Relaxed structures: Zn2SbBr

In Zn2SbBr, every Zn atom was replaced by Mg, Cu or Cd. Each began in the structure of Zn2SbBr, and the atoms and the lattice relaxed within its symmetry.

Mg2SbBr (R-3m), unstable to distortion according to a learned potential, relaxed in r2SCAN (VASP):
{"group": "R-3m", "cell": {"a": 4.295, "c": 20.044}, "sites": [["Br", "3a", 0, 0, 0], ["Mg", "6c", 0, 0, 0.2333], ["Sb", "3b", 0, 0, 0.5]]}

Cu2SbBr (R-3m), unstable to distortion according to a learned potential, relaxed in PBE (VASP):
{"group": "R-3m", "cell": {"a": 3.625, "c": 21.035}, "sites": [["Br", "3a", 0, 0, 0], ["Cu", "6c", 0, 0, 0.2478], ["Sb", "3b", 0, 0, 0.5]]}

Cd2SbBr (R-3m), unstable to distortion according to a learned potential, relaxed in PBE (VASP):
{"group": "R-3m", "cell": {"a": 4.372, "c": 21.136}, "sites": [["Br", "3a", 0, 0, 0], ["Cd", "6c", 0, 0, 0.2389], ["Sb", "3b", 0, 0, 0.5]]}
